Relaxed structures: In4Se3S

In In4Se3S, every In atom was replaced by Al or Ga. Each began in the structure of In4Se3S, and the atoms and the lattice relaxed within its symmetry.

Ga4Se3S (P3m1), relaxed in PBE+D3(BJ) (VASP):
{"group": "P3m1", "cell": {"a": 3.727, "c": 15.708}, "sites": [["Ga", "1a", 0, 0, 0.4169], ["Ga", "1a", 0, 0, 0.5727], ["Ga", "1b", "1/3", "2/3", 0.0802], ["Ga", "1b", "1/3", "2/3", 0.9248], ["S", "1b", "1/3", "2/3", 0.3516], ["Se", "1b", "1/3", "2/3", 0.6489], ["Se", "1c", "2/3", "1/3", 0.1565], ["Se", "1c", "2/3", "1/3", 0.8483]]}
